Relaxed structures: In2GaAlP2As2

Biaxial strain was applied to In2GaAlP2As2 in the (010) plane. Positive strain is tensile. Indices refer to the conventional cell of the ordered crystal (Pm). The atoms and the rest of the lattice relaxed, so that the only stress is the imposed one.

In2GaAlP2As2 (Pm), +1.2% biaxial strain in the (010) plane, relaxed in PBE (VASP):
{"group": "Pm", "cell": {"a": 6.857, "b": 4.081, "c": 7.238, "beta": 90.28}, "sites": [["Al", "1a", 0.9918, 0, 0.1554], ["As", "1a", 0.3563, 0, 0.1454], ["As", "1b", 0.8862, 0.5, 0.3249], ["Ga", "1a", 0.5065, 0, 0.8311], ["In", "1b", 0.0079, 0.5, 0.6789], ["In", "1b", 0.4959, 0.5, 0.3361], ["P", "1a", 0.8615, 0, 0.8479], ["P", "1b", 0.3899, 0.5, 0.6802]]}

In2GaAlP2As2 (Pm), +2.4% biaxial strain in the (010) plane, relaxed in PBE (VASP):
{"group": "Pm", "cell": {"a": 6.938, "b": 4.056, "c": 7.323, "beta": 90.28}, "sites": [["Al", "1a", 0.9925, 0, 0.1553], ["As", "1a", 0.3559, 0, 0.1439], ["As", "1b", 0.8857, 0.5, 0.3265], ["Ga", "1a", 0.5066, 0, 0.8312], ["In", "1b", 0.0082, 0.5, 0.6789], ["In", "1b", 0.4966, 0.5, 0.3359], ["P", "1a", 0.8611, 0, 0.8498], ["P", "1b", 0.3894, 0.5, 0.6785]]}

In2GaAlP2As2 (Pm), +3.6% biaxial strain in the (010) plane, relaxed in PBE (VASP):
{"group": "Pm", "cell": {"a": 7.019, "b": 4.033, "c": 7.409, "beta": 90.28}, "sites": [["Al", "1a", 0.993, 0, 0.1548], ["As", "1a", 0.3554, 0, 0.1426], ["As", "1b", 0.8852, 0.5, 0.3277], ["Ga", "1a", 0.5067, 0, 0.8313], ["In", "1b", 0.0085, 0.5, 0.6788], ["In", "1b", 0.4974, 0.5, 0.3363], ["P", "1a", 0.8608, 0, 0.8512], ["P", "1b", 0.389, 0.5, 0.6772]]}

In2GaAlP2As2 (Pm), +3.6% biaxial strain in the (010) plane, other dimensions held, relaxed in PBE (VASP):
{"group": "Pm", "cell": {"a": 7.019, "b": 4.11, "c": 7.409, "beta": 90.28}, "sites": [["Al", "1a", 0.9925, 0, 0.1547], ["As", "1a", 0.3563, 0, 0.1449], ["As", "1b", 0.8857, 0.5, 0.3254], ["Ga", "1a", 0.5063, 0, 0.8317], ["In", "1b", 0.0076, 0.5, 0.6787], ["In", "1b", 0.4965, 0.5, 0.3363], ["P", "1a", 0.8618, 0, 0.8494], ["P", "1b", 0.3893, 0.5, 0.6789]]}
